Computed properties of NaLiTa2S6 (R32)

This crystal was derived from KLiTa2O6 (R32; itself made from LiNbO3 by substitution) by replacing K by Na, then replacing O by S.

PBEsol: plane-wave DFT (Quantum ESPRESSO), gave the structure
PBEsol0: hybrid DFT (VASP), at the PBEsol geometry
SevenNet-l3i5+D3(BJ): machine-learned potential, relaxed for itself

Computing times, on virtual CPUs of a shared server
Method | k-points | One run
PBEsol (Quantum ESPRESSO) | 5×5×5 | 2.6 min on 4 CPUs
PBEsol0 (VASP) | 3×3×3 | not given
SevenNet-l3i5+D3(BJ) | n/a | under 1 s on 1 CPU
One run is the wall time to compute the 10-atom cell from scratch, at fixed geometry with those k-points, plus any analysis of its bands, orbitals and charges, which differs between methods.

A machine-learned potential finds that this structure, once disturbed, distorts and gains at least 27 meV per atom. The formation energy's elemental references include the S8 molecule.

data_NaLiTa2S6
_symmetry_space_group_name_H-M 'R32'
_symmetry_Int_Tables_number 155
_cell_length_a 6.506
_cell_length_b 6.506
_cell_length_c 16.187
_cell_angle_alpha 90
_cell_angle_beta 90
_cell_angle_gamma 120
loop_
_atom_site_label
_atom_site_fract_x
_atom_site_fract_y
_atom_site_fract_z
Li1 0 0 0
S1 0 0.4115 0.5
S2 0 0.6231 0
Na1 0 0 0.5
Ta1 0 0 0.2509

Na has 3 S at 2.68 Å; Li has 3 S at 2.45 Å; Ta has 6 S at 2.39 to 2.44 Å.

Method | Band gap (eV) | Formation energy (eV/atom) | Volume per atom (Å³)
PBEsol | 0.00 | −0.962 | 19.78
PBEsol0 | 1.04 | n/a | n/a
SevenNet-l3i5+D3(BJ) | n/a | −1.036 | 19.74

It has no band gap in PBEsol. Local-orbital BLYP in the program SIESTA disagrees on the volume per atom, giving 21.27 Å³.

At 0 K, SevenNet-l3i5+D3(BJ) finds it unstable, with imaginary vibration at the zone centre (down to 111i cm⁻¹).